Relaxed structures: MgCd2Te3

In MgCd2Te3, a fraction x of the Te atoms was replaced by Se. Every composition used one cell of 12 atoms with 6 of these sites, and the atoms and the lattice relaxed.

MgCd2Te2Se (P1), relaxed in PBEsol (VASP):
12
Lattice="-6.7164 -1.2947 3.6531 6.7146 -1.2915 3.6509 0.0019 7.751 0.0012" pbc="T T T"
Te 1.077 2.566 0.903
Te -1.117 6.448 0.878
Mg -5.599 6.455 3.491
Cd -3.363 2.571 3.567
Cd 3.282 -1.233 3.705
Mg 5.438 2.506 3.727
Cd 1.216 2.643 3.71
Cd -0.991 6.42 3.673
Te -3.361 5.195 4.548
Te -1.083 1.304 4.608
Se 3.336 1.29 4.564
Se 1.169 5.167 4.573

MgCd2Te2Se (P1), relaxed in r2SCAN (VASP):
12
Lattice="-6.7582 -1.301 3.6738 6.7616 -1.3036 3.6792 -0.0015 7.8098 0.0025" pbc="T T T"
Te 1.072 2.577 0.9
Te -1.121 6.488 0.879
Mg -5.642 6.505 3.52
Cd -3.387 2.591 3.583
Cd 3.306 -1.241 3.738
Mg 5.485 2.527 3.748
Cd 1.23 2.667 3.735
Cd -1 6.465 3.701
Te -1.089 1.314 4.644
Se 3.382 1.313 4.585
Te -3.401 5.238 4.576
Se 1.175 5.207 4.629

Mg2Cd4Te3Se3 (P1), relaxed in PBEsol (VASP):
12
Lattice="-6.6335 -1.2773 3.6105 6.6306 -1.2771 3.6052 0.0001 7.66 0.0027" pbc="T T T"
Se 1.111 2.546 0.881
Te -1.025 6.351 0.874
Cd 0.975 2.507 3.541
Mg 5.679 2.476 3.492
Cd 3.322 6.351 3.518
Mg -5.39 -1.189 3.731
Cd -1.223 -1.228 3.654
Cd -3.339 2.573 3.687
Se -1.168 1.28 4.529
Te 3.339 1.311 4.481
Se -3.355 5.11 4.494
Te 1.058 5.106 4.567

Mg2Cd4Te3Se3 (P1), relaxed in r2SCAN (VASP):
12
Lattice="-6.6822 -1.2912 3.6416 6.6699 -1.28 3.623 0.0064 7.7091 0.0023" pbc="T T T"
Se 1.109 2.55 0.872
Te -1.013 6.384 0.876
Mg 5.717 2.496 3.517
Cd 3.35 6.393 3.534
Cd 0.982 2.518 3.559
Cd -1.241 -1.232 3.681
Cd -3.366 2.588 3.723
Mg -5.44 -1.202 3.752
Te 3.375 1.325 4.509
Se -3.395 5.154 4.52
Se -1.176 1.291 4.583
Te 1.068 5.14 4.599

Mg2Cd4TeSe5 (P1), relaxed in PBEsol (VASP):
12
Lattice="-6.4811 -1.2478 3.5215 6.4841 -1.2509 3.5259 -0.0018 7.4918 0.0022" pbc="T T T"
Te 1.027 2.469 0.832
Se -1.071 6.226 0.864
Cd -1.062 -1.239 3.522
Cd 3.258 -1.236 3.523
Cd -3.155 2.53 3.496
Mg 5.268 2.574 3.484
Mg -5.401 6.092 3.486
Cd 1.082 2.511 3.602
Se -1.069 1.244 4.447
Se 3.27 1.265 4.387
Se -3.238 5.015 4.392
Se 1.096 5.013 4.444

Mg2Cd4TeSe5 (P1), relaxed in r2SCAN (VASP):
12
Lattice="-6.516 -1.2507 3.5383 6.5233 -1.2601 3.5482 -0.0054 7.5375 0.0055" pbc="T T T"
Te 1.025 2.477 0.838
Se -1.069 6.254 0.856
Cd -1.069 -1.245 3.537
Cd 3.281 -1.243 3.543
Cd -3.173 2.549 3.515
Mg 5.309 2.587 3.507
Mg -5.44 6.139 3.507
Cd 1.092 2.525 3.63
Se 3.308 1.281 4.408
Se -3.278 5.057 4.409
Se -1.077 1.254 4.487
Se 1.099 5.044 4.487

MgCd2Se3 (Cc), relaxed in HSE06 (VASP):
{"group": "Cc", "cell": {"a": 7.44, "b": 12.889, "c": 7.448, "beta": 109.51}, "sites": [["Cd", "4a", 0.0004, 0.248, 0.5007], ["Cd", "4a", 0.0015, 0.4167, 0.0004], ["Mg", "4a", 0.5, 0.4179, 0.4992], ["Se", "4a", 0.367, 0.0841, 0.1215], ["Se", "4a", 0.3791, 0.2547, 0.622], ["Se", "4a", 0.3811, 0.4215, 0.1321]]}

MgCd2Se3 (Cc), relaxed in PBEsol (VASP):
{"group": "Cc", "cell": {"a": 7.392, "b": 12.798, "c": 7.403, "beta": 109.55}, "sites": [["Cd", "4a", 0.4985, 0.0831, 0.4996], ["Cd", "4a", 0.4995, 0.2517, 0.9992], ["Mg", "4a", 0.0004, 0.0826, 0.0012], ["Se", "4a", 0.1199, 0.0793, 0.3695], ["Se", "4a", 0.1214, 0.2465, 0.877], ["Se", "4a", 0.1313, 0.4159, 0.3776]]}
